Relaxed structures: WTaN2

One point defect at a time was put into WTaN2: N vacancy; W vacancy; N interstitial. The perfect cell has 36 atoms. Its lattice was held, and the atoms relaxed.

A neutral N vacancy in WTaN2 (P-6m2), 36-atom cell, relaxed in PBEsol:
{"group": "R3m", "cell": {"a": 8.652, "c": 17.208}, "sites": [["N", "3a", 0, 0, 0.0237], ["N", "3a", 0, 0, 0.1966], ["N", "3a", 0, 0, 0.3588], ["N", "3a", 0, 0, 0.5293], ["N", "3a", 0, 0, 0.6926], ["N", "18c", 0.0009, 0.3338, 0.5296], ["N", "18c", 0.0022, 0.335, 0.0262], ["Ta", "9b", 0.2219, 0.1109, 0.7785], ["Ta", "9b", 0.222, 0.444, 0.7779], ["Ta", "9b", 0.2221, 0.111, 0.4446], ["W", "9b", 0.2207, 0.1104, 0.9436], ["W", "9b", 0.2213, 0.4427, 0.9446], ["W", "9b", 0.2222, 0.4444, 0.2782]]}

A neutral W vacancy in WTaN2 (P-6m2), 36-atom cell, relaxed in PBEsol:
{"group": "R3m", "cell": {"a": 8.652, "c": 17.208}, "sites": [["N", "9b", 0.1039, 0.5519, 0.9166], ["N", "9b", 0.104, 0.552, 0.7496], ["N", "9b", 0.1095, 0.2189, 0.5814], ["N", "9b", 0.1095, 0.5548, 0.5812], ["N", "9b", 0.1097, 0.2195, 0.4173], ["N", "9b", 0.1102, 0.5551, 0.4204], ["Ta", "3a", 0, 0, 0.006], ["Ta", "3a", 0, 0, 0.3262], ["Ta", "3a", 0, 0, 0.6678], ["Ta", "18c", 0.0008, 0.335, 0], ["W", "3a", 0, 0, 0.4985], ["W", "3a", 0, 0, 0.8351], ["W", "18c", 0.0012, 0.3335, 0.1667]]}

A neutral N interstitial in WTaN2 (P-6m2), 36-atom cell, relaxed in PBEsol:
{"group": "R3m", "cell": {"a": 8.652, "c": 17.208}, "sites": [["N", "3a", 0, 0, 0.0405], ["N", "3a", 0, 0, 0.2004], ["N", "3a", 0, 0, 0.3632], ["N", "3a", 0, 0, 0.5304], ["N", "3a", 0, 0, 0.6902], ["N", "3a", 0, 0, 0.8303], ["N", "3a", 0, 0, 0.9061], ["N", "18c", 0.0003, 0.3311, 0.8655], ["N", "18c", 0.0048, 0.3361, 0.0299], ["Ta", "9b", 0.2182, 0.4364, 0.4417], ["Ta", "9b", 0.2211, 0.1106, 0.4486], ["Ta", "9b", 0.2211, 0.1106, 0.1163], ["W", "9b", 0.2137, 0.4275, 0.6211], ["W", "9b", 0.2191, 0.4381, 0.2794], ["W", "9b", 0.2217, 0.4435, 0.9485]]}
